Relaxed structures: InSnBi

In InSnBi, every Sn atom was replaced by Ge, Cd or Pb. Each began in the structure of InSnBi, and the atoms and the lattice relaxed within its symmetry.

InSnBi (Pnma), unstable to distortion according to a learned potential, relaxed in PBEsol (GPAW):
{"group": "Pnma", "cell": {"a": 9.097, "b": 3.298, "c": 11.244}, "sites": [["Bi", "4c", 0.2006, 0.75, 0.5919], ["In", "4c", 0.0449, 0.25, 0.8702], ["Sn", "4c", 0.1329, 0.25, 0.344]]}

InGeBi (Pnma), unstable to distortion according to a learned potential, relaxed in PBEsol (GPAW):
{"group": "Pnma", "cell": {"a": 8.531, "b": 3.242, "c": 10.915}, "sites": [["Bi", "4c", 0.1829, 0.75, 0.576], ["Ge", "4c", 0.146, 0.25, 0.329], ["In", "4c", 0.0388, 0.25, 0.8608]]}

InCdBi (Pnma), unstable to distortion according to a learned potential, relaxed in PBEsol (GPAW):
{"group": "Pnma", "cell": {"a": 9.172, "b": 3.215, "c": 10.765}, "sites": [["Bi", "4c", 0.1813, 0.75, 0.5919], ["Cd", "4c", 0.1364, 0.25, 0.3297], ["In", "4c", 0.0541, 0.25, 0.8729]]}

InPbBi (Pnma), relaxed in PBEsol (GPAW):
{"group": "Pnma", "cell": {"a": 9.042, "b": 3.427, "c": 11.256}, "sites": [["Bi", "4c", 0.2166, 0.25, 0.1031], ["In", "4c", 0.0881, 0.25, 0.8332], ["Pb", "4c", 0.0873, 0.25, 0.3832]]}

InGeBi (Pnma), held on the lattice of InSnBi, relaxed in r2SCAN (VASP):
{"group": "Pnma", "cell": {"a": 9.67, "b": 3.271, "c": 11.145}, "sites": [["Bi", "4c", 0.191, 0.75, 0.556], ["Ge", "4c", 0.0845, 0.25, 0.3413], ["In", "4c", 0.0273, 0.25, 0.8653]]}

InGeBi (Pnma), held on the lattice of InSnBi, relaxed in PBEsol (GPAW):
{"group": "Pnma", "cell": {"a": 9.095, "b": 3.3, "c": 11.239}, "sites": [["Bi", "4c", 0.1917, 0.75, 0.5785], ["Ge", "4c", 0.1251, 0.25, 0.3457], ["In", "4c", 0.05, 0.25, 0.8501]]}
